Computed properties of Ir3Si (Pm-3m)

This crystal was built from Ni3Si (Pm-3m) by replacing Ni by Ir.

We optimised the atoms and lattice with plane-wave PBE in VASP, keeping the symmetry. For comparison we relaxed it with the machine-learned potential SevenNet-l3i5.

Computing times, on virtual CPUs of a shared server
Method | k-points | One run
PBE (VASP) | 11×11×11 | 20 s on 1 CPU
r2SCAN (VASP) | 11×11×11 | 77 s on 1 CPU
SevenNet-l3i5 | n/a | under 1 s on 1 CPU
One run is the wall time to compute the 4-atom cell from scratch, at fixed geometry with those k-points, plus any analysis of its bands, orbitals and charges, which differs between methods.

A machine-learned potential finds that this structure, once disturbed, distorts and gains at least 196 meV per atom. The density of states is a broadened average over interpolated bands, and can be 20% or more from the value at the Fermi level itself. The Fermi velocity is from interpolated bands, which at times puts it 10 to 20% too low.

The crystal is cubic (Pm-3m). Its primitive cell in POSCAR format:
Ir3Si
1.0
3.8307 0 0
0 3.8307 0
0 0 3.8307
Si Ir
1 3
Direct
0 0 0
0 0.5 0.5
0.5 0.5 0
0.5 0 0.5

Formation energy (eV/atom): PBE gives −0.143, SevenNet-l3i5 gives −0.207
Volume per atom (Å³): PBE gives 14.05, SevenNet-l3i5 gives 14.02
Bulk modulus (GPa): PBE gives 301, SevenNet-l3i5 gives 346
Density of states at E_F (states/eV per atom): PBE gives 0.98
Shear modulus (GPa): PBE gives 134, SevenNet-l3i5 gives 92
Debye temperature from elasticity (K): PBE gives 378, SevenNet-l3i5 gives 316
Highest phonon at Γ (cm⁻¹): PBE gives 202, SevenNet-l3i5 gives 172
Mean Fermi velocity (10⁵ m/s): PBE gives 2.8

It has no band gap in PBE, and the states at the Fermi level are mainly Ir d.

At 0 K, PBE finds no imaginary vibration at the zone centre, though SevenNet-l3i5 finds it unstable, with imaginary vibration at the zone centre (down to 109i cm⁻¹).